CaAgIn2 (R3m)

This crystal was built from SrAgIn2 (R3m) by replacing Sr by Ca.

How was it computed?
Structure relaxed by r2SCAN in our DFT code. Relaxed separately: the hybrid HSE06 (our DFT code).

Computing times, on virtual CPUs of a shared AMD EPYC server
Method | k-points | One run
r2SCAN (our DFT code) | 9×9×9 | 49 s on 1 CPU
MS0 (VASP) | 9×9×9 | not given
r2SCAN+SOC (our DFT code) | 9×9×9 | 2.4 min on 1 CPU
HSE06 (our DFT code) | 9×9×9 | 44 s on 8 CPUs
One run is the wall time to compute the 4-atom cell from scratch, at fixed geometry with those k-points, plus any analysis of its bands, orbitals and charges, which differs between methods.

The plasma energy is the unscreened one, from the bands' slopes on the Fermi surface, which was sampled on a fine grid of its own, and not on the k-mesh. It is not the plasmon's energy, which is shifted by transitions between bands. Among metals that have been measured, Drude fits to optical data mostly come within 10% of such values for simple and noble metals. They are up to about 40% lower for transition metals and their compounds, and lower still for strongly correlated ones. The mean over directions is a root mean square. The product ρλ of resistivity and mean free path follows from the Fermi surface alone, which was sampled on a fine grid of its own, and not on the k-mesh. It assumes one mean free path λ for all electrons, and gives neither ρ nor λ by itself. The smaller it is, the less resistivity a thin film's or wire's surfaces add. As a guide to real films it is rough: among metals that have been measured, fits to resistivity against thickness match it for some, and are larger for most, at times tenfold. The mean over directions is a harmonic one. HSE06 tends to make a metal's bands too wide and its moments too large, so a GGA is often nearer to measurement.

Where are the atoms?
The crystal is trigonal, R3m (No. 160, hexagonal axes), with a = 4.721 Å, c = 16.408 Å. Its sites are Ca 3a (0, 0, 0.9983); Ag 3a (0, 0, 0.1902); In 3a (0, 0, 0.5512), 3a (0, 0, 0.7849).

What does the calculation predict?
Property | r2SCAN | HSE06
Formation energy (eV/atom) | −0.331 | −0.287
Volume per atom (Å³) | 26.39 | 26.82
Drude plasma energy (mean over directions), in eV | 5.28 | n/a
Resistivity times mean free path, ρλ (mean over directions), in 10⁻¹⁶ Ω m² | 16.3 | n/a

It has no band gap in r2SCAN. It has none in HSE06 either.

What is known of its stability?
At 0 K, PBEsol in our DFT code finds an imaginary vibration in a supercell of 256 atoms, which may only come from too few k-points, though PBEsol in the program VASP finds no imaginary vibration at the zone centre.